Monoclinic V9Cr3B8 from first principles

The starting structure is Materials Project mp-1216445.

Method
VASP relaxed the atoms and the lattice in PBE, with PBE PAW potentials (B, V_pv, Cr_pv), a 520 eV cutoff, Gaussian smearing of 0.1 eV and 5×9×3 k-points along the computed cell's own vectors. The spins are collinear and spin–orbit coupling is left out, so no moment has an orbital part. An atom's moment is the part within a sphere round it, so the atoms' moments needn't add up to the cell's.

Computing times, on virtual CPUs of a shared server
Method | k-points | Work | Runs | Total CPU time
PBE (VASP) | 5×9×3 | 1 cell of 20 atoms, relaxed | 4 | 4.6 h
A total includes any relaxation, mostly from another method's geometry, and further runs for band edges, spin states, other properties or references, whose cells and meshes can differ.

The PBE formation energy is against the pure elements, each relaxed by the same method, and has no fitted corrections. In a test on known compounds, such values lay typically 0.05 eV per atom from measured enthalpies, and over 0.18 in one case of ten. It doesn't show whether the crystal is stable against other compounds.

Results
Net spin moment of the 20-atom cell: PBE gives 0.00 μB
Formation energy: PBE gives −0.704 eV/atom
Volume: PBE gives 9.64 Å³ per atom

In PBE the state given has no atom with a moment of 0.1 μB or more, and no gap or one of under 0.1 eV. Its spins started with sizes of 2.5 μB on V and 3 μB on Cr. The crystal was first relaxed from a start with parallel spins, and two other patterns of signs were then tried at that geometry. Both ended with much the same moments as the first. An order that wasn't tried may lie lower. The relaxation kept the symmetry of the atoms and their starting spins. Any distortions of under 0.02 Å were then averaged out.

Structure
The crystal is monoclinic, P2/m (No. 10), with a = 5.663 Å, b = 3.005 Å, c = 11.328 Å, β = 90.0°. These and the sites are of the conventional cell, and the computed one has 20 atoms.

Element | Site | Position | Spin moment in PBE (μB)
B | 2m | 0.6130, 0, 0.1955 | 0.00
B | 2m | 0.3877, 0, 0.3074 | 0.00
B | 2m | 0.1112, 0, 0.0566 | 0.00
B | 2m | 0.1125, 0, 0.5562 | 0.00
V | 2n | 0.8229, 1/2, 0.0905 | 0.00
V | 2n | 0.1787, 1/2, 0.4112 | 0.00
V | 2n | 0.3195, 1/2, 0.1626 | 0.00
V | 2n | 0.3214, 1/2, 0.6597 | 0.00
V | 1d | 1/2, 0, 0 | 0.00
Cr | 1g | 1/2, 0, 1/2 | 0.00
Cr | 2m | 0.0003, 0, 0.7492 | 0.00